Cs4Ag4Tl4BiSb3 (R3m)

This crystal was built from CsLiTlBi (R3m) by replacing Li by Na, then replacing 75% of the Bi by Sb in an ordered pattern, then replacing Na by Ag.

We optimised the atoms and lattice with plane-wave PBEsol in GPAW, keeping the symmetry. We then ran the hybrid HSE06 (VASP) on the result. For comparison we relaxed it with the machine-learned potential PET-OMat-S.

Computing times, on virtual CPUs of a shared Intel Xeon server
Method | k-points | One run
PBEsol (GPAW) | 4×4×4 | 3.6 min on 8 CPUs
HSE06 (VASP) | 2×2×2 | not given
PET-OMat-S | n/a | under 1 s on 1 CPU
One run is the wall time to compute the 16-atom cell from scratch, at fixed geometry with those k-points, plus any analysis of its bands, orbitals and charges, which differs between methods.

Spin-orbit coupling is left out of the properties listed below, though the crystal holds Bi, Sb and Tl.

Property | Method and value
Band gap (eV) | PBEsol gives 0.00, HSE06 gives 0.26
Formation energy (eV/atom) | PBEsol gives −0.204, PET-OMat-S gives −0.231
Volume per atom (Å³) | PBEsol gives 35.06, PET-OMat-S gives 38.24
Bulk modulus (GPa) | PET-OMat-S gives 18

It has no band gap in PBEsol.

At 0 K, PET-OMat-S finds no imaginary vibration at the zone centre.

data_Cs4Ag4Tl4BiSb3
_symmetry_space_group_name_H-M 'R3m'
_symmetry_Int_Tables_number 160
_cell_length_a 9.583
_cell_length_b 9.583
_cell_length_c 21.164
_cell_angle_alpha 90
_cell_angle_beta 90
_cell_angle_gamma 120
loop_
_atom_site_label
_atom_site_fract_x
_atom_site_fract_y
_atom_site_fract_z
Ag1 0 0 0.8096
Ag2 0.1629 0.3259 0.1433
Cs1 0.1692 0.3383 0.333
Cs2 0 0 0.001
Tl1 0.5003 0.0005 0.21
Tl2 0 0 0.2116
Sb1 0.3345 0.1673 0.1265
Bi1 0 0 0.4567